Relaxed structures: Sn5SiGe6

One point defect at a time was put into Sn5SiGe6: Ge vacancy (site 1 of 3); Ge vacancy (site 3 of 3); Li interstitial. The perfect cell has 36 atoms. Its lattice was held, and the atoms relaxed.

A neutral Ge vacancy (site 1 of 3) in Sn5SiGe6 (P31m), 36-atom cell, spin-polarized, relaxed in PBE:
{"group": "R3m", "cell": {"a": 12.924, "c": 21.226}, "sites": [["Ge", "3a", 0, 0, 0.3804], ["Ge", "3a", 0, 0, 0.713], ["Ge", "9b", 0.2036, 0.1018, 0.2227], ["Ge", "9b", 0.2067, 0.1033, 0.5584], ["Ge", "9b", 0.2094, 0.1047, 0.8921], ["Ge", "18c", 0.0089, 0.3408, 0.7254], ["Si", "3a", 0, 0, 0.2654], ["Si", "3a", 0, 0, 0.5969], ["Si", "3a", 0, 0, 0.92], ["Sn", "9b", 0.182, 0.091, 0.0941], ["Sn", "9b", 0.217, 0.1085, 0.7642], ["Sn", "9b", 0.2187, 0.1093, 0.431], ["Sn", "18c", 0.0025, 0.3358, 0.9315]]}

A neutral Ge vacancy (site 3 of 3) in Sn5SiGe6 (P31m), 36-atom cell, relaxed in PBE:
35
Lattice="-7.4615 0 7.0753 -3.7308 6.4619 -7.0753 -3.7308 -6.4619 -7.0753" pbc="T T T"
Sn -6.16 -2.104 -11.457
Sn -9.991 0.009 -11.503
Sn -8.69 -2.195 -7.973
Si -5.014 0.069 -7.987
Sn -8.697 2.18 -8.03
Sn -5.001 4.314 -8.03
Si -12.338 -0.17 -7.935
Sn -4.828 -4.25 -7.776
Ge -6.125 -1.947 -7.104
Ge -10.077 0.003 -7.1
Ge -6.153 2.041 -7.127
Sn -9.919 -4.359 -4.358
Sn -6.214 -2.096 -4.386
Sn -10.021 -0.025 -4.381
Sn -2.54 0.026 -4.386
Sn -6.191 2.108 -4.422
Sn -9.935 4.349 -4.428
Ge -4.877 -4.297 -3.685
Ge -8.703 2.146 -3.575
Ge -4.968 4.302 -3.575
Ge -8.716 -2.165 -3.427
Ge -12.51 0.129 -3.43
Ge -4.98 0.01 -3.312
Si -4.989 0.026 -0.869
Sn -8.677 2.12 -0.898
Sn -8.828 -2.251 -0.701
Ge -6.161 -1.996 -0.057
Ge -2.652 0.03 -0.057
Ge -10.174 0.023 -0.029
Ge -6.128 1.999 0.016
Ge -9.887 4.421 -0.025
Sn -9.931 -4.339 2.095
Ge -8.763 -2.233 3.391
Ge -8.69 2.158 3.648
Ge -4.956 -0.031 3.794

A neutral Li interstitial in Sn5SiGe6 (P31m), 36-atom cell, relaxed in PBE:
37
Lattice="-7.4615 0 7.0753 -3.7308 6.4619 -7.0753 -3.7308 -6.4619 -7.0753" pbc="T T T"
Sn -6.239 -2.029 -11.468
Sn -6.251 2.212 -11.485
Sn -10.048 0.052 -11.447
Sn -5.028 -4.3 -7.884
Sn -8.743 -2.1 -7.914
Si -12.463 0.046 -7.893
Si -5.011 0.063 -7.896
Sn -8.732 2.2 -7.92
Sn -5.001 4.354 -7.92
Ge -6.16 -1.948 -7.096
Ge -10.16 0.051 -7.088
Ge -6.163 2.059 -7.082
Sn -9.948 -4.31 -4.383
Sn -6.197 -2.034 -4.392
Sn -2.601 0.042 -4.392
Sn -10.046 0.081 -4.392
Sn -6.222 2.162 -4.383
Sn -9.944 4.42 -4.372
Ge -5.024 -4.251 -3.535
Ge -8.723 -2.088 -3.538
Ge -8.733 2.216 -3.527
Ge -5.014 4.363 -3.527
Ge -12.501 0.112 -3.296
Ge -5.013 0.067 -3.275
Li -11.235 -2.079 -2.394
Sn -8.685 -2.103 -0.808
Si -5.012 0.065 -0.821
Sn -8.733 2.214 -0.838
Ge -9.89 -4.41 -0.03
Ge -6.114 -1.947 0.005
Ge -2.719 0.014 0.005
Ge -10.156 0.053 -0.021
Ge -6.164 2.061 -0.006
Ge -9.887 4.516 -0.013
Ge -8.729 -2.082 3.541
Ge -8.753 2.202 3.537
Ge -5.007 0.057 3.805
